Relaxed structures: RuAl2

In RuAl2, one Al atom in 18 was replaced by Mg, Ag or Pt. All runs used one cell of 27 atoms, in which the atoms and the lattice relaxed.

RuAl2 (I4/mmm), relaxed in SCAN+rVV10 (VASP):
{"group": "I4/mmm", "cell": {"a": 3.106, "c": 8.431}, "sites": [["Al", "4e", 0, 0, 0.3417], ["Ru", "2a", 0, 0, 0]]}

Mg substituting for Al in RuAl2 (I4/mmm), 1 in 18, relaxed in r2SCAN (VASP):
{"group": "I4mm", "cell": {"a": 9.371, "c": 8.507}, "sites": [["Al", "2a", 0, 0, 0.3269], ["Al", "8c", 0.166, 0.166, 0.8205], ["Al", "8c", 0.1695, 0.1695, 0.5053], ["Al", "8d", 0, 0.3284, 0.0114], ["Al", "8d", 0, 0.3364, 0.3269], ["Mg", "2a", 0, 0, 0.0081], ["Ru", "2a", 0, 0, 0.6559], ["Ru", "8c", 0.1692, 0.1692, 0.1741], ["Ru", "8d", 0, 0.3338, 0.6642]]}

Mg substituting for Al in RuAl2 (I4/mmm), 1 in 18, relaxed in PBEsol (VASP):
{"group": "I4mm", "cell": {"a": 9.365, "c": 8.502}, "sites": [["Al", "2a", 0, 0, 0.3268], ["Al", "8c", 0.1656, 0.1656, 0.8199], ["Al", "8c", 0.1697, 0.1697, 0.5049], ["Al", "8d", 0, 0.3279, 0.0119], ["Al", "8d", 0, 0.3368, 0.3271], ["Mg", "2a", 0, 0, 0.0086], ["Ru", "2a", 0, 0, 0.6551], ["Ru", "8c", 0.1693, 0.1693, 0.1749], ["Ru", "8d", 0, 0.3338, 0.6637]]}

Mg substituting for Al in RuAl2 (I4/mmm), 1 in 18, relaxed in SCAN+rVV10 (VASP):
{"group": "I4mm", "cell": {"a": 9.317, "c": 8.504}, "sites": [["Al", "2a", 0, 0, 0.3244], ["Al", "8c", 0.1661, 0.1661, 0.8202], ["Al", "8c", 0.169, 0.169, 0.5063], ["Al", "8d", 0, 0.329, 0.0122], ["Al", "8d", 0, 0.336, 0.3257], ["Mg", "2a", 0, 0, 0.0079], ["Ru", "2a", 0, 0, 0.6563], ["Ru", "8c", 0.1694, 0.1694, 0.1735], ["Ru", "8d", 0, 0.3337, 0.665]]}

Ag substituting for Al in RuAl2 (I4/mmm), 1 in 18, relaxed in r2SCAN (VASP):
{"group": "I4mm", "cell": {"a": 9.326, "c": 8.608}, "sites": [["Ag", "2a", 0, 0, 0.987], ["Al", "2a", 0, 0, 0.3252], ["Al", "8c", 0.161, 0.161, 0.8156], ["Al", "8c", 0.172, 0.172, 0.5031], ["Al", "8d", 0, 0.3254, 0.0173], ["Al", "8d", 0, 0.3419, 0.3299], ["Ru", "2a", 0, 0, 0.6427], ["Ru", "8c", 0.1701, 0.1701, 0.184], ["Ru", "8d", 0, 0.3339, 0.6614]]}

Ag substituting for Al in RuAl2 (I4/mmm), 1 in 18, relaxed in PBEsol (VASP):
{"group": "I4mm", "cell": {"a": 9.315, "c": 8.605}, "sites": [["Ag", "2a", 0, 0, 0.9883], ["Al", "2a", 0, 0, 0.3248], ["Al", "8c", 0.1603, 0.1603, 0.8149], ["Al", "8c", 0.1723, 0.1723, 0.5027], ["Al", "8d", 0, 0.3245, 0.018], ["Al", "8d", 0, 0.3425, 0.3302], ["Ru", "2a", 0, 0, 0.6421], ["Ru", "8c", 0.1701, 0.1701, 0.1849], ["Ru", "8d", 0, 0.334, 0.6606]]}

Ag substituting for Al in RuAl2 (I4/mmm), 1 in 18, relaxed in SCAN+rVV10 (VASP):
{"group": "I4mm", "cell": {"a": 9.264, "c": 8.619}, "sites": [["Ag", "2a", 0, 0, 0.9858], ["Al", "2a", 0, 0, 0.3234], ["Al", "8c", 0.1599, 0.1599, 0.8139], ["Al", "8c", 0.172, 0.172, 0.5037], ["Al", "8d", 0, 0.3242, 0.0194], ["Al", "8d", 0, 0.3424, 0.3293], ["Ru", "2a", 0, 0, 0.6423], ["Ru", "8c", 0.1703, 0.1703, 0.1852], ["Ru", "8d", 0, 0.3343, 0.6606]]}

Pt substituting for Al in RuAl2 (I4/mmm), 1 in 18, relaxed in r2SCAN (VASP):
{"group": "I4mm", "cell": {"a": 9.234, "c": 8.769}, "sites": [["Al", "2a", 0, 0, 0.332], ["Al", "8c", 0.1559, 0.1559, 0.8076], ["Al", "8c", 0.1759, 0.1759, 0.5018], ["Al", "8d", 0, 0.3159, 0.0227], ["Al", "8d", 0, 0.3474, 0.3326], ["Pt", "2a", 0, 0, 0.9789], ["Ru", "2a", 0, 0, 0.6326], ["Ru", "8c", 0.1686, 0.1686, 0.1947], ["Ru", "8d", 0, 0.3351, 0.6547]]}

Pt substituting for Al in RuAl2 (I4/mmm), 1 in 18, relaxed in PBEsol (VASP):
{"group": "I4mm", "cell": {"a": 9.216, "c": 8.786}, "sites": [["Al", "2a", 0, 0, 0.3323], ["Al", "8c", 0.1554, 0.1554, 0.8063], ["Al", "8c", 0.1763, 0.1763, 0.5015], ["Al", "8d", 0, 0.3145, 0.0238], ["Al", "8d", 0, 0.3482, 0.3329], ["Pt", "2a", 0, 0, 0.9803], ["Ru", "2a", 0, 0, 0.6319], ["Ru", "8c", 0.1685, 0.1685, 0.196], ["Ru", "8d", 0, 0.3353, 0.6534]]}

Pt substituting for Al in RuAl2 (I4/mmm), 1 in 18, relaxed in SCAN+rVV10 (VASP):
{"group": "I4mm", "cell": {"a": 9.18, "c": 8.751}, "sites": [["Al", "2a", 0, 0, 0.3297], ["Al", "8c", 0.1556, 0.1556, 0.8076], ["Al", "8c", 0.1755, 0.1755, 0.5023], ["Al", "8d", 0, 0.3149, 0.024], ["Al", "8d", 0, 0.3475, 0.3318], ["Pt", "2a", 0, 0, 0.9785], ["Ru", "2a", 0, 0, 0.6326], ["Ru", "8c", 0.1689, 0.1689, 0.1946], ["Ru", "8d", 0, 0.3351, 0.6545]]}
